Computed properties of PtZnCo7 (Imm2)

This crystal was modelled from PtPd8 (I4/mmm) by replacing Pd by Zn, then replacing 87.5% of the Zn by Co in an ordered pattern.

The geometry is from PBEsol (VASP, 450 eV cutoff) under symmetry constraints. Single-point runs followed with r2SCAN (VASP). Values from the machine-learned potential PET-OMat-S follow a separate relaxation.

Computing times, on virtual CPUs of a shared Intel Xeon server
Method | k-points | One run
PBEsol (VASP) | 8×8×8 | not given
r2SCAN (VASP) | 8×8×8 | not given
PET-OMat-S | n/a | under 1 s on 1 CPU
PBEsol+DMFT (w2dynamics) | 10×10×10 | 13 min on 16 CPUs
One run is the wall time to compute the 9-atom cell from scratch, at fixed geometry with those k-points, plus any analysis of its bands, orbitals and charges, which differs between methods. DMFT's k-points and times are for primitive cells, which can have fewer atoms, and one run covers its bands and all the iterations of its loop.

The density of states is a broadened average over interpolated bands, and can be 20% or more from the value at the Fermi level itself. The spins were started parallel, and another order may lie lower.

Formation energy (eV/atom): PBEsol gives −0.016, PET-OMat-S gives −0.024
Spin moment per atom (μB): PBEsol gives 1.25, r2SCAN gives 1.43
Volume per atom (Å³): PBEsol gives 11.22, PET-OMat-S gives 11.77
Bulk modulus (GPa): PET-OMat-S gives 171
Density of states within 0.4 eV of E_F (states/eV per atom): PBEsol gives 1.06, r2SCAN gives 0.79

It has no band gap in PBEsol, and the states at the Fermi level are mainly Co d. Dynamical mean-field theory (PBEsol+DMFT in w2dynamics; U = 7.3 eV and J = 0.88 eV on Co d) describes the paramagnet at 600 K. Such results depend on U and J. The paramagnet is a Fermi liquid. It has a mass enhancement of 2.4 and unscreened d moments of up to 0.9 μB.

At 0 K, PET-OMat-S finds no imaginary vibration in a supercell of 72 atoms.

data_PtZnCo7
_symmetry_space_group_name_H-M 'Imm2'
_symmetry_Int_Tables_number 44
_cell_length_a 3.548
_cell_length_b 7.569
_cell_length_c 7.522
_cell_angle_alpha 90
_cell_angle_beta 90
_cell_angle_gamma 90
loop_
_atom_site_label
_atom_site_fract_x
_atom_site_fract_y
_atom_site_fract_z
Co1 0 0.3174 0.3339
Co2 0 0.3347 0.6729
Co3 0 0.3353 0.9952
Co4 0 0 0.3326
Zn1 0 0 0.6628
Pt1 0 0 0.0005